Computed properties of MgPd4Cu4 (I4/mmm)

MgPd4Cu4 was derived from MgPd4Au4 (I4/mmm) by replacing Au by Cu.

How was it computed?
Structure relaxed by r2SCAN in the program VASP. Relaxed separately: the machine-learned potential PET-OMat-S.

Computing times, on virtual CPUs of a shared Intel Xeon server
Method | k-points | One run
r2SCAN (VASP) | 9×9×9 | not given
r2SCAN (GPAW) | 9×9×9 | 9.7 min on 8 CPUs
PET-OMat-S | n/a | under 1 s on 1 CPU
One run is the wall time to compute the 9-atom cell from scratch, at fixed geometry with those k-points, plus any analysis of its bands, orbitals and charges, which differs between methods.

The density of states is a broadened average over interpolated bands, and can be 20% or more from the value at the Fermi level itself.

What does the calculation predict?
Property | r2SCAN | PET-OMat-S
Formation energy (eV/atom) | −0.227 | −0.235
Volume per atom (Å³) | 13.59 | 13.94
Bulk modulus (GPa) | n/a | 132
Density of states at E_F (states/eV per atom) | 0.33 | n/a

It has no band gap in r2SCAN, and the states at the Fermi level are mainly Pd d and Cu d.

What is known of its stability?
At 0 K, PET-OMat-S finds no imaginary vibration in a supercell of 72 atoms.

Where are the atoms?
{"space_group": "I4/mmm (No. 139)", "abc_angstrom": [7.973, 7.973, 3.848], "angles": [90, 90, 90], "sites": [["Mg", "2a", 0, 0, 0], ["Pd", "8i", 0, 0.3225, 0], ["Cu", "8h", 0.3303, 0.3303, 0]]}